Relaxed structures: LiInF3

The outermost plane of In on both faces of a (001) film of LiInF3 was replaced by Al, Ga or Tl. The film has 20 atoms in its cell. They relaxed, at the in-plane lattice that an earlier step gave it.

A (001) film of LiInF3, about 13 Å thick (on the ordered crystal's own axes), relaxed in PBEsol (our DFT code):
20
Lattice="5.3855 -0.0012 0 -2.2998 4.4273 0 0 0 25.8919" pbc="T T F"
F 2.129 1.94 6.787
In 0.126 2.06 7.114
F -0.177 0.536 8.513
F 0.141 3.379 8.741
Li 1.529 4.291 9.59
Li -1.168 4.303 9.692
F 2.5 0.85 10.529
F 2.855 3.565 10.711
In 2.744 2.066 12.201
F 1.125 3.296 12.82
F 1.228 0.778 13.072
In -0.391 2.007 13.691
F 4.884 0.507 15.181
F -0.147 3.223 15.363
Li 1.221 4.197 16.2
Li -1.476 4.21 16.302
F 2.212 0.694 17.151
F 2.53 3.537 17.379
In 2.227 2.014 18.778
F 0.225 2.133 19.105

A (001) film of LiInF3, about 13 Å thick (on the ordered crystal's own axes), relaxed in WC (SIESTA):
20
Lattice="5.3855 -0.0012 0 -2.2998 4.4273 0 0 0 25.8919" pbc="T T F"
F 2.132 1.949 6.831
In 0.108 2.119 7.156
F -0.178 0.427 8.399
F 0.128 3.276 8.944
Li 1.525 4.351 9.6
Li -1.172 4.4 9.72
F 2.51 1.062 10.421
F 2.846 3.806 10.836
In 2.747 2.16 12.206
F 1.067 3.316 12.834
F 1.286 0.757 13.058
In -0.394 1.913 13.686
F 4.893 0.266 15.056
F -0.156 3.011 15.471
Li 1.226 4.1 16.172
Li -1.471 4.149 16.291
F 2.226 0.797 16.948
F 2.532 3.646 17.493
In 2.245 1.954 18.736
F 0.222 2.124 19.061

A (001) film of LiInF3, about 13 Å thick (on the ordered crystal's own axes), with Al for the outermost In, relaxed in PBEsol (our DFT code):
20
Lattice="5.3855 -0.0012 0 -2.2998 4.4273 0 0 0 25.317" pbc="T T F"
Al 0.56 1.979 7.298
F 2.239 1.8 7.365
F -0.046 0.668 8.304
F 0.247 3.271 8.456
Li 1.586 4.349 9.268
Li -1.098 4.183 9.424
F 2.53 0.743 10.283
F 2.864 3.487 10.37
In 2.743 2.032 11.908
F 1.155 3.298 12.548
F 1.199 0.775 12.769
In -0.39 2.042 13.409
F 4.875 0.585 14.947
F -0.177 3.33 15.034
Li 1.151 4.318 15.893
Li -1.533 4.151 16.049
F 2.106 0.802 16.861
F 2.4 3.405 17.013
Al 1.793 2.094 18.019
F 0.115 2.273 17.952

A (001) film of LiInF3, about 13 Å thick (on the ordered crystal's own axes), with Ga for the outermost In, relaxed in PBEsol (our DFT code):
20
Lattice="5.3855 -0.0012 0 -2.2998 4.4273 0 0 0 25.317" pbc="T T F"
F 2.027 1.899 6.871
Ga 0.245 2.037 7.106
F -0.152 0.608 8.276
F 0.153 3.315 8.502
Li 1.537 4.3 9.295
Li -1.156 4.282 9.42
F 2.508 0.825 10.251
F 2.851 3.545 10.412
In 2.744 2.058 11.912
F 1.135 3.297 12.544
F 1.218 0.776 12.773
In -0.391 2.016 13.405
F 4.888 0.527 14.905
F -0.154 3.248 15.066
Li 1.21 4.219 15.897
Li -1.484 4.2 16.022
F 2.201 0.758 16.815
F 2.506 3.465 17.041
Ga 2.109 2.036 18.211
F 0.327 2.174 18.446

A (001) film of LiInF3, about 13 Å thick (on the ordered crystal's own axes), with Ga for the outermost In, relaxed in WC (SIESTA):
20
Lattice="5.3855 -0.0012 0 -2.2998 4.4273 0 0 0 25.317" pbc="T T F"
F 2.139 1.844 6.951
Ga 0.328 2.027 7.114
F -0.116 0.454 8.119
F 0.188 3.162 8.672
Li 1.553 4.336 9.265
Li -1.135 4.296 9.42
F 2.527 0.951 10.154
F 2.851 3.7 10.484
In 2.747 2.105 11.907
F 1.11 3.322 12.577
F 1.243 0.751 12.74
In -0.394 1.969 13.41
F 4.888 0.372 14.832
F -0.173 3.122 15.163
Li 1.188 4.204 15.897
Li -1.499 4.164 16.052
F 2.165 0.911 16.645
F 2.469 3.619 17.198
Ga 2.025 2.046 18.203
F 0.214 2.23 18.366

A (001) film of LiInF3, about 13 Å thick (on the ordered crystal's own axes), with Tl for the outermost In, relaxed in PBEsol (our DFT code):
20
Lattice="5.3855 -0.0012 0 -2.2998 4.4273 0 0 0 25.317" pbc="T T F"
F 2.321 1.956 6.306
Tl 0.197 2.033 6.705
F -0.163 0.446 8.193
F 0.168 3.371 8.467
Li 1.541 4.288 9.306
Li -1.155 4.277 9.396
F 2.503 0.854 10.235
F 2.867 3.571 10.436
In 2.743 2.063 11.912
F 1.122 3.295 12.525
F 1.232 0.778 12.792
In -0.39 2.01 13.405
F 4.872 0.5 14.881
F -0.149 3.219 15.082
Li 1.209 4.223 15.921
Li -1.488 4.212 16.011
F 2.185 0.703 16.85
F 2.516 3.628 17.124
Tl 2.156 2.04 18.612
F 0.032 2.117 19.011
